Computed properties of Sb2Ga2PAs3 (Pm)

Sb2Ga2PAs3 was modelled from In2Ga2PAs3 (Pm; itself made from In4PAs3 by substitution) by replacing In by Sb.

Method
We optimised the atoms and lattice with plane-wave PBEsol in VASP, keeping the symmetry. We then ran the hybrid HSE06@PBE (GPAW) on the result. For comparison we relaxed it with the machine-learned potential PET-OMat-S.

Computing times, on virtual CPUs of a shared server
Method | k-points | One run
PBEsol (VASP) | 5×7×3 | not given
r2SCAN (GPAW) | 5×7×3 | 6 min on 4 CPUs
HSE06@PBE (GPAW) | 3×4×2 | 2 min on 2 CPUs
PET-OMat-S | n/a | under 1 s on 1 CPU
One run is the wall time to compute the 8-atom cell from scratch, at fixed geometry with those k-points, plus any analysis of its bands, orbitals and charges, which differs between methods.

The cell's proportions changed by 37% as it relaxed. The HSE06@PBE k-mesh misses a band edge, which was reached by a step of 0.27 eV along the PBEsol bands. The formation energy's elemental references include orthorhombic P. In PBEsol, the valence edge lies off the points of symmetry and was only roughly located, which at times puts the hole mass 10% or more off.

Structure
data_Sb2Ga2PAs3
_symmetry_space_group_name_H-M 'Pm'
_symmetry_Int_Tables_number 6
_cell_length_a 5.35
_cell_length_b 3.903
_cell_length_c 9.952
_cell_angle_alpha 90
_cell_angle_beta 99.57
_cell_angle_gamma 90
loop_
_atom_site_label
_atom_site_fract_x
_atom_site_fract_y
_atom_site_fract_z
P1 0.2788 0 0.474
Ga1 0.9887 0 0.2698
Ga2 0.5337 0.5 0.4854
As1 0.7192 0.5 0.2772
As2 0.1038 0 0.041
As3 0.7995 0.5 0.7112
Sb1 0.4392 0.5 0.0304
Sb2 0.1371 0 0.711

Stability
At 0 K, PBEsol finds no imaginary vibration at the zone centre.

Properties
Property | PBEsol | HSE06@PBE | PET-OMat-S
Band gap (eV) | 0.66 | 1.20 | n/a
Formation energy (eV/atom) | −0.065 | n/a | −0.105
Volume per atom (Å³) | 25.61 | n/a | 28.19
Bulk modulus (GPa) | 35 | n/a | 16
Harmonic-mean hole mass (m_e) | 0.39 | n/a | n/a

In PBEsol the gap is indirect.